Relaxed structures: FeRhNi2

One point defect at a time was put into FeRhNi2: Ni-on-Fe antisite; Rh-on-Fe antisite; Rh vacancy. The perfect cell has 32 atoms. Its lattice was held, and the atoms relaxed.

A neutral Ni-on-Fe antisite in FeRhNi2 (P4/mmm), 32-atom cell, spin-polarized, relaxed in r2SCAN:
{"group": "I4/mmm", "cell": {"a": 10.167, "c": 7.352}, "sites": [["Fe", "2b", 0, 0, 0.5], ["Fe", "4c", 0, 0.5, 0], ["Fe", "8h", 0.2494, 0.2494, 0.5], ["Ni", "2a", 0, 0, 0], ["Ni", "16k", 0.1248, 0.3752, 0.25], ["Ni", "16m", 0.1245, 0.1245, 0.2485], ["Rh", "8i", 0, 0.2496, 0], ["Rh", "8j", 0, 0.2494, 0.5]]}

A neutral Ni-on-Fe antisite in FeRhNi2 (P4/mmm), 32-atom cell, spin-polarized, relaxed in PBEsol:
{"group": "I4/mmm", "cell": {"a": 10.082, "c": 7.276}, "sites": [["Fe", "2b", 0, 0, 0.5], ["Fe", "4c", 0, 0.5, 0], ["Fe", "8h", 0.2494, 0.2494, 0.5], ["Ni", "2a", 0, 0, 0], ["Ni", "16k", 0.1249, 0.3751, 0.25], ["Ni", "16m", 0.125, 0.125, 0.2494], ["Rh", "8i", 0, 0.25, 0], ["Rh", "8j", 0, 0.2497, 0.5]]}

A neutral Rh-on-Fe antisite in FeRhNi2 (P4/mmm), 32-atom cell, spin-polarized, relaxed in r2SCAN:
{"group": "I4/mmm", "cell": {"a": 10.167, "c": 7.352}, "sites": [["Fe", "2b", 0, 0, 0.5], ["Fe", "4c", 0, 0.5, 0], ["Fe", "8h", 0.2494, 0.2494, 0.5], ["Ni", "16k", 0.1247, 0.3753, 0.25], ["Ni", "16m", 0.1252, 0.1252, 0.2492], ["Rh", "2a", 0, 0, 0], ["Rh", "8i", 0, 0.2536, 0], ["Rh", "8j", 0, 0.2497, 0.5]]}

A neutral Rh-on-Fe antisite in FeRhNi2 (P4/mmm), 32-atom cell, spin-polarized, relaxed in PBEsol:
{"group": "I4/mmm", "cell": {"a": 10.082, "c": 7.276}, "sites": [["Fe", "2b", 0, 0, 0.5], ["Fe", "4c", 0, 0.5, 0], ["Fe", "8h", 0.2497, 0.2497, 0.5], ["Ni", "16k", 0.1245, 0.3755, 0.25], ["Ni", "16m", 0.126, 0.126, 0.2506], ["Rh", "2a", 0, 0, 0], ["Rh", "8i", 0, 0.2535, 0], ["Rh", "8j", 0, 0.2501, 0.5]]}

A neutral Rh vacancy in FeRhNi2 (P4/mmm), 32-atom cell, spin-polarized, relaxed in r2SCAN:
{"group": "I4/mmm", "cell": {"a": 10.167, "c": 7.352}, "sites": [["Fe", "8i", 0, 0.2427, 0], ["Fe", "8j", 0, 0.25, 0.5], ["Ni", "16k", 0.125, 0.375, 0.25], ["Ni", "16m", 0.1236, 0.1236, 0.2474], ["Rh", "2b", 0, 0, 0.5], ["Rh", "4c", 0, 0.5, 0], ["Rh", "8h", 0.2495, 0.2495, 0]]}

A neutral Rh vacancy in FeRhNi2 (P4/mmm), 32-atom cell, spin-polarized, relaxed in PBEsol:
{"group": "I4/mmm", "cell": {"a": 10.082, "c": 7.276}, "sites": [["Fe", "8i", 0, 0.2416, 0], ["Fe", "8j", 0, 0.25, 0.5], ["Ni", "16k", 0.1252, 0.3748, 0.25], ["Ni", "16m", 0.1234, 0.1234, 0.2468], ["Rh", "2b", 0, 0, 0.5], ["Rh", "4c", 0, 0.5, 0], ["Rh", "8h", 0.2499, 0.2499, 0]]}
